Relaxed structures: MgF2

In MgF2, a fraction x of the Mg atoms was replaced by Zn. Every composition used one cell of 12 atoms with 4 of these sites, and the atoms and the lattice relaxed.

MgZnF4 (I41md), relaxed in LDA (CP2K):
{"group": "I4_1md", "cell": {"a": 6.522, "c": 6.19}, "sites": [["F", "8b", 0, 0.3024, 0.0037], ["F", "8b", 0, 0.3041, 0.4965], ["Mg", "4a", 0, 0, 0.9982], ["Zn", "4a", 0, 0, 0.5014]]}
